Relaxed structures: NiSi

The amount of Pb in NiSi was varied, by putting it in place of one Ni atom in cells of 32, 16 and 8 atoms. In each cell the atoms and the lattice relaxed.

NiSi (P213), relaxed in BLYP (VASP):
{"group": "P2_13", "cell": {"a": 4.61}, "sites": [["Ni", "4a", 0.1025, 0.1025, 0.1025], ["Si", "4a", 0.0949, 0.5949, 0.9051]]}

NiSi (P213), relaxed in LAK (VASP):
{"group": "P2_13", "cell": {"a": 4.502}, "sites": [["Ni", "4a", 0.1017, 0.1017, 0.1017], ["Si", "4a", 0.0974, 0.5974, 0.9026]]}

Pb substituting for Ni in NiSi (P213), 6.25% Pb, relaxed in r2SCAN (our DFT code):
{"group": "R3", "cell": {"a": 11.926, "c": 9.576}, "sites": [["Ni", "9b", 0.0099, 0.1315, 0.6254], ["Ni", "9b", 0.0175, 0.5036, 0.1123], ["Ni", "9b", 0.0216, 0.6069, 0.7145], ["Ni", "9b", 0.0402, 0.2279, 0.8896], ["Ni", "9b", 0.1675, 0.4641, 0.9625], ["Pb", "3a", 0, 0, 0.0733], ["Si", "3a", 0, 0, 0.4197], ["Si", "9b", 0.0336, 0.8352, 0.2561], ["Si", "9b", 0.0775, 0.3417, 0.1538], ["Si", "9b", 0.1154, 0.6855, 0.2534], ["Si", "9b", 0.1487, 0.1273, 0.8264], ["Si", "9b", 0.1708, 0.3609, 0.7084]]}

Pb substituting for Ni in NiSi (P213), 6.25% Pb, relaxed in PBEsol (our DFT code):
{"group": "R3", "cell": {"a": 11.918, "c": 9.519}, "sites": [["Ni", "9b", 0.0098, 0.1321, 0.6288], ["Ni", "9b", 0.0175, 0.502, 0.1072], ["Ni", "9b", 0.0226, 0.6081, 0.7106], ["Ni", "9b", 0.0381, 0.226, 0.8929], ["Ni", "9b", 0.1672, 0.4628, 0.9597], ["Pb", "3a", 0, 0, 0.0719], ["Si", "3a", 0, 0, 0.4225], ["Si", "9b", 0.0335, 0.8353, 0.2537], ["Si", "9b", 0.079, 0.3447, 0.1557], ["Si", "9b", 0.1152, 0.6831, 0.2491], ["Si", "9b", 0.153, 0.1323, 0.8301], ["Si", "9b", 0.1703, 0.3616, 0.714]]}

Pb substituting for Ni in NiSi (P213), 6.25% Pb, relaxed in HSE06 (our DFT code):
{"group": "R3", "cell": {"a": 11.936, "c": 9.504}, "sites": [["Ni", "9b", 0.0086, 0.1315, 0.6244], ["Ni", "9b", 0.0158, 0.5012, 0.109], ["Ni", "9b", 0.0233, 0.6092, 0.7135], ["Ni", "9b", 0.0402, 0.2269, 0.8901], ["Ni", "9b", 0.1679, 0.4643, 0.9623], ["Pb", "3a", 0, 0, 0.0749], ["Si", "3a", 0, 0, 0.4202], ["Si", "9b", 0.0332, 0.8344, 0.2573], ["Si", "9b", 0.0784, 0.3426, 0.1555], ["Si", "9b", 0.1149, 0.6833, 0.2504], ["Si", "9b", 0.1513, 0.1291, 0.8286], ["Si", "9b", 0.1692, 0.3607, 0.7104]]}

Pb substituting for Ni in NiSi (P213), 6.25% Pb, relaxed in HSEsol (our DFT code):
{"group": "R3", "cell": {"a": 11.856, "c": 9.408}, "sites": [["Ni", "9b", 0.0094, 0.1319, 0.6274], ["Ni", "9b", 0.0167, 0.5007, 0.1074], ["Ni", "9b", 0.023, 0.6091, 0.7116], ["Ni", "9b", 0.0389, 0.226, 0.8913], ["Ni", "9b", 0.1681, 0.4636, 0.96], ["Pb", "3a", 0, 0, 0.0737], ["Si", "3a", 0, 0, 0.4217], ["Si", "9b", 0.0337, 0.835, 0.2557], ["Si", "9b", 0.0792, 0.344, 0.1557], ["Si", "9b", 0.1156, 0.6832, 0.2492], ["Si", "9b", 0.1539, 0.1319, 0.8309], ["Si", "9b", 0.1693, 0.3609, 0.7124]]}

Pb substituting for Ni in NiSi (P213), 25% Pb, relaxed in r2SCAN (our DFT code):
{"group": "R3m", "cell": {"a": 6.209, "c": 11.113}, "sites": [["Ni", "9b", 0.2, 0.4, 0.3134], ["Pb", "3a", 0, 0, 0.1187], ["Si", "3a", 0, 0, 0.3802], ["Si", "9b", 0.1941, 0.3882, 0.5203]]}

Pb substituting for Ni in NiSi (P213), 25% Pb, relaxed in PBEsol (our DFT code):
{"group": "R3m", "cell": {"a": 6.175, "c": 11.072}, "sites": [["Ni", "9b", 0.2003, 0.4005, 0.3143], ["Pb", "3a", 0, 0, 0.1152], ["Si", "3a", 0, 0, 0.3781], ["Si", "9b", 0.1937, 0.3874, 0.5213]]}

Pb substituting for Ni in NiSi (P213), 25% Pb, relaxed in LAK (VASP):
{"group": "R3m", "cell": {"a": 6.412, "c": 10.645}, "sites": [["Ni", "9b", 0.2014, 0.4029, 0.301], ["Pb", "3a", 0, 0, 0.1293], ["Si", "3a", 0, 0, 0.4141], ["Si", "9b", 0.2031, 0.4062, 0.5178]]}

Pb substituting for Ni in NiSi (P213), 25% Pb, relaxed in HSE06 (our DFT code):
{"group": "R3m", "cell": {"a": 6.145, "c": 11.293}, "sites": [["Ni", "9b", 0.1986, 0.3972, 0.3177], ["Pb", "3a", 0, 0, 0.1098], ["Si", "3a", 0, 0, 0.3741], ["Si", "9b", 0.1903, 0.3806, 0.521]]}

Pb substituting for Ni in NiSi (P213), 25% Pb, relaxed in HSEsol (our DFT code):
{"group": "R3m", "cell": {"a": 6.1, "c": 11.188}, "sites": [["Ni", "9b", 0.1992, 0.3985, 0.3179], ["Pb", "3a", 0, 0, 0.1094], ["Si", "3a", 0, 0, 0.3725], ["Si", "9b", 0.1899, 0.3797, 0.5214]]}
